Relaxed structures: Mn2B

Films of Mn2B with (010) faces were cut to different thicknesses. Each has the bulk's composition, and bare surfaces. The in-plane lattice was held at the bulk's, and all atoms relaxed.

The (010) surface of Mn2B (Fddd), 3.5 Å film, spin-polarized, relaxed in r2SCAN:
12
Lattice="4.1002 0 0 -2.0501 7.0806 0 0 0 15.8665" pbc="T T F"
Mn 1.025 3.54 6.478
Mn 2.037 1.252 6.834
Mn 0.013 5.828 6.834
B -0.026 1.85 7.185
B 2.076 5.231 7.185
Mn -1.025 3.54 7.895
Mn 0 0 7.972
B 3.101 1.691 8.682
B -1.051 5.39 8.682
Mn 1.038 2.288 9.033
Mn 1.012 4.792 9.033
Mn 2.05 0 9.389

The (010) surface of Mn2B (Fddd), 3.5 Å film, spin-polarized, relaxed in PBEsol (doubtful):
12
Lattice="4.0899 0 0 -2.0449 7.064 0 0 0 15.8665" pbc="T T F"
Mn 1.022 3.532 6.5
Mn 1.958 1.24 7.083
B -0.091 1.843 7.113
B 2.136 5.221 7.113
Mn 0.087 5.824 7.083
Mn -1.022 3.532 7.897
Mn 0 0 7.969
B 3.158 1.689 8.753
Mn 1.109 2.292 8.783
Mn 0.936 4.772 8.783
B -1.113 5.375 8.753
Mn 2.045 0 9.367

The (010) surface of Mn2B (Fddd), 5.3 Å film, spin-polarized, relaxed in r2SCAN (doubtful):
18
Lattice="4.1002 0 0 -2.0501 7.0806 0 0 0 17.6331" pbc="T T F"
Mn 1.025 3.54 6.231
Mn 2.068 1.246 6.925
Mn -0.018 5.834 6.925
B 0.007 1.782 7.116
B 2.043 5.299 7.116
Mn -1.025 3.54 7.548
Mn 0 0 8.133
B 3.075 1.77 8.817
Mn 1.025 2.41 8.817
Mn 1.025 4.671 8.817
B -1.025 5.31 8.817
Mn 2.05 0 9.5
Mn -1.025 3.54 10.085
B 2.043 1.782 10.517
B 0.007 5.299 10.517
Mn -0.018 1.246 10.708
Mn 2.068 5.834 10.708
Mn 1.025 3.54 11.402

The (010) surface of Mn2B (Fddd), 5.3 Å film, spin-polarized, relaxed in PBEsol (doubtful):
18
Lattice="4.0899 0 0 -2.0449 7.064 0 0 0 17.6331" pbc="T T F"
Mn 1.022 3.532 6.442
Mn 1.997 1.194 7.087
B -0.056 1.784 7.09
B 2.101 5.28 7.09
Mn 0.048 5.87 7.087
Mn -1.022 3.532 7.656
Mn 0 0 8.109
B 3.067 1.731 8.817
Mn 1.022 2.383 8.817
Mn 1.022 4.681 8.817
B -1.022 5.333 8.817
Mn 2.045 0 9.524
Mn -1.022 3.532 9.977
Mn 0.048 1.194 10.546
B 2.101 1.784 10.543
B -0.056 5.28 10.543
Mn 1.997 5.87 10.546
Mn 1.022 3.532 11.191

The (010) surface of Mn2B (Fddd), 7.1 Å film, relaxed in r2SCAN (doubtful: the cells may be in different spin or electronic states, so their differences needn't come from the stated change):
24
Lattice="4.1002 0 0 -2.0501 7.0806 0 0 0 19.3997" pbc="T T F"
Mn 1.025 3.54 6.686
B -0.044 1.788 7.037
B 2.095 5.293 7.037
Mn 2.025 1.19 7.175
Mn 0.025 5.89 7.175
Mn -1.025 3.54 7.642
Mn 0 0 8.084
B 3.107 1.77 8.81
Mn 1.039 2.395 8.836
Mn 1.011 4.685 8.836
B -1.057 5.311 8.81
Mn 2.05 0 9.335
Mn -1.025 3.54 10.065
Mn -0.014 1.145 10.564
B 2.018 1.771 10.589
B 0.032 5.31 10.589
Mn 2.064 5.936 10.564
Mn 1.025 3.54 11.315
Mn 2.05 0 11.758
Mn 3.1 2.35 12.224
Mn -1.05 4.731 12.224
B 1.07 1.752 12.362
B 0.981 5.328 12.362
Mn 0 0 12.713

The (010) surface of Mn2B (Fddd), 7.1 Å film, relaxed in PBEsol:
24
Lattice="4.0899 0 0 -2.0449 7.064 0 0 0 19.3997" pbc="T T F"
Mn 1.022 3.532 6.684
B -0.035 1.782 7.048
B 2.08 5.282 7.048
Mn 2.026 1.182 7.174
Mn 0.019 5.882 7.174
Mn -1.022 3.532 7.645
Mn 0 0 8.089
B 3.1 1.771 8.814
Mn 1.038 2.39 8.839
Mn 1.007 4.674 8.839
B -1.055 5.293 8.814
Mn 2.045 0 9.33
Mn -1.022 3.532 10.07
Mn -0.016 1.142 10.56
B 2.012 1.761 10.586
B 0.033 5.303 10.586
Mn 2.061 5.922 10.56
Mn 1.022 3.532 11.311
Mn 2.045 0 11.754
Mn 3.086 2.35 12.226
Mn -1.041 4.714 12.226
B 1.058 1.75 12.351
B 0.987 5.314 12.351
Mn 0 0 12.716
